Relaxed structures: NaReO4

Films of NaReO4 were cut with (001) or (101) faces. Each has the bulk's composition, and bare surfaces. The in-plane lattice was held at the bulk's, and all atoms relaxed.

NaReO4 (I41/a), relaxed in AM05 (SIESTA):
{"group": "I4_1/a", "origin": 2, "cell": {"a": 5.46, "c": 11.823}, "sites": [["Na", "4a", 0, 0.25, 0.125], ["O", "16f", 0.1281, 0.4802, 0.7084], ["Re", "4b", 0, 0.25, 0.625]]}

The (001) surface of NaReO4 (I41/a), 8.7 Å film, relaxed in AM05 (SIESTA):
18
Lattice="5.4613 0 0 0 5.4613 0 0 0 20.7546" pbc="T T F"
O 1.178 1.948 6.408
O 4.283 3.514 6.408
Re 0 2.731 7.406
Na 2.731 0 7.604
O 4.668 1.486 8.363
O 0.793 3.975 8.363
O 1.982 1.491 9.405
O 3.479 3.971 9.405
Na 0 0 10.377
Re 2.731 2.731 10.377
O 3.971 1.982 11.35
O 1.491 3.479 11.35
O 1.486 0.793 12.392
O 3.975 4.668 12.392
Na 0 2.731 13.151
Re 2.731 0 13.348
O 3.514 1.178 14.347
O 1.948 4.283 14.347

The (101) surface of NaReO4 (I41/a), 9.8 Å film, relaxed in r2SCAN (VASP):
24
Lattice="6.9105 0.0237 0 -2.0762 4.9144 0 0 0 21.5375" pbc="T T F"
O 3.27 0.093 6.507
O 0.575 0.834 6.918
Na 3.523 4.383 6.867
O 5.617 3.049 7.417
Re 2.165 0.836 7.619
O 2.649 2.501 7.852
O 4.931 0.691 8.755
Re 5.575 2.3 8.978
O 0.083 4.92 9.163
O 0.261 2.146 9.677
O 4.538 3.261 10.006
Na 2.049 3.767 10.21
Na 0.789 0.328 11.328
O 5.211 0.858 11.531
O 2.577 1.949 11.86
O 0.679 4.089 12.375
Re 4.173 1.818 12.56
O 4.818 3.428 12.782
O 0.189 1.594 13.686
Re 0.673 3.259 13.918
O 4.132 1.07 14.121
O 2.263 3.261 14.619
Na 4.149 4.65 14.67
O -0.432 4.002 15.031

The (101) surface of NaReO4 (I41/a), 9.8 Å film, relaxed in PBEsol (VASP):
24
Lattice="6.915 0.0001 0 -2.0944 4.9576 0 0 0 21.5375" pbc="T T F"
O 3.269 0.064 6.484
O 0.568 0.827 6.885
Na 3.5 4.4 6.852
O 5.61 3.052 7.4
Re 2.161 0.82 7.596
O 2.656 2.489 7.823
O 4.918 0.682 8.745
Re 5.564 2.299 8.966
O 0.047 4.951 9.148
O 0.255 2.169 9.66
O 4.523 3.257 10.004
Na 2.042 3.79 10.214
Na 0.784 0.325 11.324
O 5.218 0.858 11.533
O 2.571 1.946 11.878
O 0.684 4.122 12.39
Re 4.177 1.816 12.571
O 4.823 3.433 12.793
O 0.17 1.626 13.714
Re 0.665 3.295 13.942
O 4.131 1.063 14.138
O 2.258 3.288 14.652
Na 4.147 4.672 14.686
O -0.443 4.051 15.053

The (101) surface of NaReO4 (I41/a), 9.8 Å film, relaxed in AM05 (SIESTA):
24
Lattice="7.0614 0.0188 0 -2.1253 5.0308 0 0 0 21.5375" pbc="T T F"
O 3.377 0.113 6.456
O 0.656 0.798 6.809
Na 3.63 4.476 6.845
O 5.746 3.051 7.376
Re 2.235 0.852 7.533
O 2.685 2.528 7.756
O 5.08 0.71 8.761
Re 5.695 2.336 8.952
O 2.218 0.046 9.087
O 0.227 2.234 9.662
O 4.635 3.304 9.948
Na 2.088 3.85 10.194
Na 0.809 0.338 11.343
O 5.324 0.903 11.59
O 2.67 1.955 11.875
O 0.679 4.142 12.451
Re 4.264 1.872 12.586
O 4.878 3.497 12.776
O 0.212 1.661 13.781
Re 0.662 3.336 14.004
O 4.213 1.156 14.161
O 2.242 3.39 14.728
Na 4.203 4.762 14.692
O -0.48 4.076 15.082
